Relaxed structures: Cd2Mn3O8

In Cd2Mn3O8, one O atom in 16 (next to 3 Mn) was replaced by N or F. All runs used one cell of 26 atoms, in which the atoms and the lattice relaxed.

N substituting for O (next to 3 Mn) in Cd2Mn3O8 (P63mc), 1 in 16, spin-polarized, relaxed in PBE (Quantum ESPRESSO):
{"group": "P3m1", "cell": {"a": 5.909, "c": 10.349}, "sites": [["Cd", "1b", "1/3", "2/3", 0.5288], ["Cd", "1b", "1/3", "2/3", 0.9347], ["Cd", "1c", "2/3", "1/3", 0.0288], ["Cd", "1c", "2/3", "1/3", 0.4385], ["Mn", "3d", 0.1633, 0.3266, 0.2447], ["Mn", "3d", 0.3231, 0.1616, 0.7483], ["N", "1a", 0, 0, 0.8334], ["O", "1a", 0, 0, 0.3402], ["O", "1b", "1/3", "2/3", 0.1482], ["O", "1c", "2/3", "1/3", 0.6463], ["O", "3d", 0.0436, 0.5218, 0.3465], ["O", "3d", 0.1535, 0.307, 0.6545], ["O", "3d", 0.3042, 0.1521, 0.1527], ["O", "3d", 0.5227, 0.0455, 0.8493]]}

F substituting for O (next to 3 Mn) in Cd2Mn3O8 (P63mc), 1 in 16, spin-polarized, relaxed in PBE (Quantum ESPRESSO):
26
Lattice="6.0495 -0.0771 0.0089 -3.0916 5.2005 -0.0089 0.0149 -0.0086 10.1438" pbc="T T T"
Cd 2.998 1.679 0.334
O 4.662 0.719 1.538
O -0.074 3.453 1.493
O 1.35 0.789 1.596
O 2.944 3.552 1.596
Mn -0.05 1.697 2.494
Mn 1.459 4.311 2.494
Mn -1.629 4.351 2.504
O 6.019 -0.065 3.489
O -1.352 2.715 3.539
O -0.074 4.929 3.539
O 1.207 2.713 3.559
Cd 2.933 1.717 4.289
Cd -0.032 3.429 5.437
O 2.801 1.793 6.51
O -1.727 4.407 6.602
O 0.019 1.555 6.726
O 1.616 4.321 6.726
Mn 1.516 0.844 7.548
Mn 2.98 3.381 7.548
Mn 4.526 0.797 7.575
O 3.002 0.201 8.592
O 4.28 2.415 8.592
O 1.718 2.418 8.672
F -2.838 5.049 8.76
Cd -0.03 3.427 9.397
